Relaxed structures: PbTiO3

In PbTiO3, every Pb atom was replaced by Sr, Sn or Ba. Each began in the structure of PbTiO3, and the atoms and the lattice relaxed within its symmetry.

SnTiO3 (P21/m), held on the lattice of PbTiO3, relaxed in r2SCAN (VASP):
{"group": "P2_1/m", "cell": {"a": 6.208, "b": 3.845, "c": 6.679, "beta": 106.12}, "sites": [["O", "2e", 0.1909, 0.75, 0.6195], ["O", "2e", 0.3136, 0.25, 0.3193], ["O", "2e", 0.4914, 0.75, 0.1155], ["Sn", "2e", 0.1054, 0.75, 0.2914], ["Ti", "2e", 0.4641, 0.75, 0.8085]]}
